Crystal record: MgPd7Sb2As2 (C2/m)

The starting structure is a calculated one from the Alexandria database (agm004593425).

How was it computed?
The geometry is from r2SCAN (our DFT code, 500 eV cutoff) under symmetry constraints. Single-point runs followed with the hybrid HSE06 (our DFT code). Values from PBEsol (our DFT code) follow a separate relaxation.

Computing times, on virtual CPUs of a shared AMD EPYC server
Method | k-points | One run
r2SCAN (our DFT code) | 8×8×2 | 1.8 min on 1 CPU
r2SCAN (VASP) | 8×8×2 | not given
PBEsol (our DFT code) | 8×8×2 | 65 s on 1 CPU
v2-sregTM (VASP) | 8×8×2 | not given
r2SCAN+SOC (our DFT code) | 8×8×2 | 61 s on 6 CPUs
HSE06 (our DFT code) | 8×8×2 | 49 s on 8 CPUs
One run is the wall time to compute the 12-atom cell from scratch, at fixed geometry with those k-points, plus any analysis of its bands, orbitals and charges, which differs between methods.

To within 0.02 Å, the relaxed crystal has the higher symmetry I4/mmm. In a test of crystals so near a higher symmetry, about one in twenty had stopped over 1 meV per atom short of its minimum. HSE06 tends to make a metal's bands too wide and its moments too large, so a GGA is often nearer to measurement. The density of states is a broadened average over interpolated bands, and can be 20% or more from the value at the Fermi level itself.

Where are the atoms?
The crystal is monoclinic (C2/m). Its primitive cell in extended XYZ format, in Å:
12
Lattice="-0.0002 -3.8961 0.0008 3.8961 0.0002 0.0008 -1.945 1.945 15.0537" pbc="T T T"
Mg 0 0 0
As 0.002 -0.002 11.558
As 1.949 -1.949 3.498
Pd 1.948 -1.948 0.001
Pd 0.001 -0.001 9.087
Pd 1.95 -1.95 5.968
Pd 0.001 -1.95 2.04
Pd 1.95 -0.001 13.016
Pd 1.95 -0.001 2.04
Pd 0.001 -1.95 13.016
Sb 0.003 -0.003 6.408
Sb 1.948 -1.948 8.648

What does the calculation predict?
Formation energy (eV/atom): r2SCAN gives −0.405, PBEsol gives −0.395
Volume per atom (Å³): r2SCAN gives 19.04, PBEsol gives 18.64
Bulk modulus (GPa): PBEsol gives 115
Density of states within 0.4 eV of E_F (states/eV per atom): r2SCAN gives 0.41, HSE06 gives 0.35, PBEsol gives 0.44
Shear modulus (GPa): PBEsol gives 35
Debye temperature from elasticity (K): PBEsol gives 253

It has no band gap in r2SCAN. It has none in HSE06 either.

What is known of its stability?
At 0 K, PBEsol finds no imaginary vibration at the zone centre.